Orthorhombic Pt2Pd2Ni2AlGa from first principles

This crystal was modelled from PtPdNiGa (Pmmm) by making a 1 + 1 superlattice of Ga and Al (001) planes ({100} on the underlying tetragonal axes).

How was it computed?
We optimised the atoms and lattice with plane-wave PBEsol in VASP, keeping the symmetry. For comparison we relaxed it with the hybrid HSE06 (our DFT code).

Computing times, on virtual CPUs of a shared AMD EPYC server
Method | k-points | One run
PBEsol (VASP) | 10×9×5 | not given
r2SCAN (our DFT code) | 10×9×5 | 94 s on 1 CPU
OFR2 (VASP) | 10×9×5 | not given
HSE06 (our DFT code) | 10×9×5 | 2 min on 16 CPUs
HISS (our DFT code) | 10×9×5 | 79 s on 16 CPUs
PBEsol+DMFT (w2dynamics) | 10×10×4 | not given
One run is the wall time to compute the 8-atom cell from scratch, at fixed geometry with those k-points, plus any analysis of its bands, orbitals and charges, which differs between methods. DMFT's k-points and times are for primitive cells, which can have fewer atoms, and one run covers its bands and all the iterations of its loop.

A machine-learned potential finds that this structure, once disturbed, distorts and gains at least 5 meV per atom. HSE06 tends to make a metal's bands too wide and its moments too large, so a GGA is often nearer to measurement. Bulk Pt2Pd2Ni2AlGa (1 + 1 superlattice) was computed with parallel spins. At its relaxed geometry under PBEsol, one antiparallel start ends within 15 meV per magnetic atom, so the true order is left open. The k-mesh alone can make changes of about 3% in the density of states, so its trend here is hardly resolved.

Where are the atoms?
The crystal is orthorhombic (Pmmm). Its primitive cell in JSON:
{"lattice_angstrom": [[3.5691, 0.0, 0.0], [0.0, 3.8584, 0.0], [0.0, 0.0, 7.7442]], "species": ["Ni", "Ni", "Al", "Ga", "Pd", "Pd", "Pt", "Pt"], "fractional": [[0.0, 0.0, 0.0017], [0.0, 0.0, 0.4983], [0.0, 0.5, 0.25], [0.0, 0.5, 0.75], [0.5, 0.0, 0.25], [0.5, 0.0, 0.75], [0.5, 0.5, 0.0025], [0.5, 0.5, 0.4975]]}

What does the calculation predict?
Property | PBEsol | HSE06
Formation energy (eV/atom) | −0.529 | n/a
Spin moment per atom (μB) | 0.12 | 0.23
Volume per atom (Å³) | 13.33 | n/a

It has no band gap in PBEsol, and the states at the Fermi level are mainly Ni d and Pt d. It has none in HSE06 or HISS either. Dynamical mean-field theory (PBEsol+DMFT in w2dynamics; U = 8.5 eV and J = 0.93 eV on Ni d; U = 5.1 eV and J = 0.7 eV on Pd d) describes the paramagnet at 600 K. Such results depend on U and J. The paramagnet is a Fermi liquid. It has a mass enhancement of 2.0 and no large unscreened d moment.

What is known of its stability?
At 0 K, PBEsol in our DFT code finds no imaginary vibration at the zone centre, though the machine-learned potential PET-OMat-S finds it unstable, with imaginary vibration in a supercell of 32 atoms (down to 36i cm⁻¹).